Relaxed structures: Ba3TaTi2O9

In Ba3TaTi2O9, every Ti atom was replaced by Zr, Sn or Hf. Each began in the structure of Ba3TaTi2O9, and the atoms and the lattice relaxed within its symmetry.

Ba3TaHf2O9 (P4/mmm), held on the lattice of Ba3TaTi2O9, relaxed in PBE (VASP):
{"group": "P4/mmm", "cell": {"a": 4.067, "c": 12.301}, "sites": [["Ba", "1d", 0.5, 0.5, 0.5], ["Ba", "2h", 0.5, 0.5, 0.1667], ["Hf", "2g", 0, 0, 0.3326], ["O", "1b", 0, 0, 0.5], ["O", "2f", 0, 0.5, 0], ["O", "2g", 0, 0, 0.1638], ["O", "4i", 0, 0.5, 0.3316], ["Ta", "1a", 0, 0, 0]]}
